Computed properties of CdCr2Te4 (Fd-3m)

This crystal was derived from CdCr2S4 (Fd-3m) by replacing S by Te.

Our DFT code relaxed the cell in PBEsol, with our DFT code's soft PAW datasets, plane waves to 420 eV, Gaussian smearing of 0.1 eV. That geometry also served for r2SCAN (our DFT code) and LDA (VASP). A copy was also relaxed with the machine-learned potential SevenNet-l3i5.

Computing times, on virtual CPUs of a shared Intel Xeon (Granite Rapids) server
Method | k-points | One run
PBEsol (our DFT code) | 5×5×5 | 2.6 min on 2 CPUs
LDA (VASP) | 5×5×5 | not given
r2SCAN (our DFT code) | 5×5×5 | 3.1 min on 2 CPUs
HSEsol (our DFT code) | 3×3×3 | 2.5 min on 8 CPUs
SevenNet-l3i5 | n/a | under 1 s on 1 CPU
One run is the wall time to compute the 14-atom cell from scratch, at fixed geometry with those k-points, plus any analysis of its bands, orbitals and charges, which differs between methods.

The density of states is a broadened average over interpolated bands, and can be 20% or more from the value at the Fermi level itself. Bulk CdCr2Te4 was computed with parallel spins. At its relaxed geometry under PBEsol, the lower of two antiparallel starts ends about 20 meV per magnetic atom higher, and no other order was tried.

Cubic, Fd-3m (No. 227, origin choice 1), with a = 11.482 Å
Te 32e (0.1102, 0.1102, 0.3898)
Cr 16d (0.1250, 0.1250, 0.6250)
Cd 8a (0, 0, 0)

At 0 K, SevenNet-l3i5 finds no imaginary vibration at the zone centre.

Formation energy (eV/atom): PBEsol gives −0.186, SevenNet-l3i5 gives −0.317
Spin moment per atom (μB): PBEsol gives 0.85, r2SCAN gives 0.86, LDA gives 0.85
Volume per atom (Å³): PBEsol gives 27.03, SevenNet-l3i5 gives 28.92
Bulk modulus (GPa): PBEsol gives 57, SevenNet-l3i5 gives 52
Density of states within 0.4 eV of E_F (states/eV per atom): PBEsol gives 0.20, r2SCAN gives 0.10, LDA gives 0.25
Shear modulus (GPa): PBEsol gives 20, SevenNet-l3i5 gives 13

It has no band gap in PBEsol, and the states at the Fermi level are mainly Te p and Cr d.